Crystal record: Y2Ag5Si2 (P4/mmm)

This crystal was built from Y2Pd5Si2 (P4/mmm) by replacing Pd by Ag.

How was it computed?
Structure relaxed by r2SCAN in our DFT code. Relaxed separately: PBEsol (our DFT code), the machine-learned potential SevenNet-l3i5 and vdW-DF3-opt1 (Quantum ESPRESSO).

Computing times, on virtual CPUs of a shared AMD EPYC server
Method | k-points | One run
r2SCAN (our DFT code) | 8×8×4 | 53 s on 1 CPU
r2SCAN (VASP) | 8×8×4 | not given
PBEsol (our DFT code) | 8×8×4 | 42 s on 1 CPU
vdW-DF3-opt1 (Quantum ESPRESSO) | 8×8×4 | not given
r2SCAN+rVV10 (our DFT code) | 8×8×4 | 29 s on 1 CPU
HSE06 (our DFT code) | 8×8×4 | 42 s on 8 CPUs
SevenNet-l3i5 | n/a | under 1 s on 1 CPU
One run is the wall time to compute the 9-atom cell from scratch, at fixed geometry with those k-points, plus any analysis of its bands, orbitals and charges, which differs between methods.

r2SCAN: This metal's shear constants change too much with the k-mesh or smearing to give. vdW-DF3-opt1 is a nonlocal van der Waals functional of the third generation, whose exchange and kernel were fitted together to molecular dimers. The density of states is a broadened average over interpolated bands, and can be 20% or more from the value at the Fermi level itself.

Where are the atoms?
The crystal is tetragonal (P4/mmm). Its primitive cell in fractional coordinates:
a, b, c = 4.188, 4.188, 9.947 Å; α, β, γ = 90°, 90°, 90°
Si 0.5 0.5 0.3845
Si 0.5 0.5 0.6155
Y 0 0 0
Y 0 0 0.5
Ag 0.5 0.5 0
Ag 0 0.5 0.2311
Ag 0 0.5 0.7689
Ag 0.5 0 0.2311
Ag 0.5 0 0.7689

What does the calculation predict?
Property | r2SCAN | PBEsol | SevenNet-l3i5 | vdW-DF3-opt1
Formation energy (eV/atom) | −0.225 | −0.278 | −0.272 | −0.260
Volume per atom (Å³) | 19.39 | 18.75 | 19.71 | 18.99
Bulk modulus (GPa) | 90 | 98 | 83 | n/a
Density of states at E_F (states/eV per atom) | 0.48 | 0.50 | n/a | 0.51
Highest phonon at Γ (cm⁻¹) | n/a | 443 | 441 | n/a

It has no band gap in r2SCAN. It has none in HSE06 either.

What is known of its stability?
At 0 K, PBEsol finds no imaginary vibration at the zone centre, though SevenNet-l3i5 finds a vibration that is very soft or unstable.